Relaxed structures: Mg2Zn2S3Se

In Mg2Zn2S3Se, one Se atom in 4 was replaced by P, As or Sb. All runs used one cell of 32 atoms, in which the atoms and the lattice relaxed.

Mg2Zn2S3Se (P3m1), relaxed in PBEsol:
{"group": "P3m1", "cell": {"a": 3.941, "c": 12.874}, "sites": [["Mg", "1a", 0, 0, 0.5034], ["Mg", "1c", "2/3", "1/3", 0.2471], ["S", "1a", 0, 0, 0.3131], ["S", "1b", "1/3", "2/3", 0.5672], ["S", "1c", "2/3", "1/3", 0.0563], ["Se", "1a", 0, 0, 0.8131], ["Zn", "1a", 0, 0, 0.0027], ["Zn", "1b", "1/3", "2/3", 0.7471]]}

P substituting for Se in Mg2Zn2S3Se (P3m1), 1 in 4, spin-polarized, relaxed in PBEsol:
{"group": "P3m1", "cell": {"a": 7.826, "c": 12.945}, "sites": [["Mg", "1a", 0, 0, 0.5024], ["Mg", "1b", "1/3", "2/3", 0.2463], ["Mg", "3d", 0.3333, 0.1666, 0.2462], ["Mg", "3d", 0.5002, 0.0004, 0.5028], ["P", "1a", 0, 0, 0.8161], ["S", "1a", 0, 0, 0.3137], ["S", "1b", "1/3", "2/3", 0.0565], ["S", "1c", "2/3", "1/3", 0.5692], ["S", "3d", 0.1668, 0.3336, 0.5682], ["S", "3d", 0.3327, 0.1664, 0.0569], ["S", "3d", 0.5, 0, 0.3139], ["Se", "3d", 0.0025, 0.5013, 0.8134], ["Zn", "1a", 0, 0, 0.9941], ["Zn", "1c", "2/3", "1/3", 0.748], ["Zn", "3d", 0.1585, 0.3171, 0.7468], ["Zn", "3d", 0.5009, 0.0017, 0.0032]]}

As substituting for Se in Mg2Zn2S3Se (P3m1), 1 in 4, spin-polarized, relaxed in PBEsol:
{"group": "P3m1", "cell": {"a": 7.847, "c": 12.977}, "sites": [["As", "1a", 0, 0, 0.817], ["Mg", "1a", 0, 0, 0.5032], ["Mg", "1b", "1/3", "2/3", 0.2462], ["Mg", "3d", 0.3334, 0.1667, 0.2471], ["Mg", "3d", 0.5004, 0.0009, 0.5018], ["S", "1a", 0, 0, 0.3142], ["S", "1b", "1/3", "2/3", 0.0564], ["S", "1c", "2/3", "1/3", 0.5685], ["S", "3d", 0.0003, 0.5001, 0.3135], ["S", "3d", 0.1675, 0.3349, 0.5665], ["S", "3d", 0.3346, 0.1673, 0.0583], ["Se", "3d", 0.0012, 0.5006, 0.8137], ["Zn", "1a", 0, 0, 0.0007], ["Zn", "1c", "2/3", "1/3", 0.7472], ["Zn", "3d", 0.1636, 0.3272, 0.7444], ["Zn", "3d", 0.5007, 0.0015, 0.0036]]}

Sb substituting for Se in Mg2Zn2S3Se (P3m1), 1 in 4, spin-polarized, relaxed in PBEsol:
{"group": "P3m1", "cell": {"a": 7.889, "c": 13.038}, "sites": [["Mg", "1a", 0, 0, 0.5048], ["Mg", "1b", "1/3", "2/3", 0.2459], ["Mg", "3d", 0.3339, 0.167, 0.2489], ["Mg", "3d", 0.5008, 0.0017, 0.5001], ["S", "1a", 0, 0, 0.3153], ["S", "1b", "1/3", "2/3", 0.0562], ["S", "1c", "2/3", "1/3", 0.5674], ["S", "3d", 0.001, 0.5005, 0.313], ["S", "3d", 0.1688, 0.3375, 0.5633], ["S", "3d", 0.338, 0.169, 0.0612], ["Sb", "1a", 0, 0, 0.8182], ["Se", "3d", 0.5002, 0.0004, 0.8138], ["Zn", "1a", 0, 0, 0.0122], ["Zn", "1c", "2/3", "1/3", 0.7458], ["Zn", "3d", 0.1719, 0.3437, 0.7401], ["Zn", "3d", 0.5005, 0.0011, 0.0043]]}
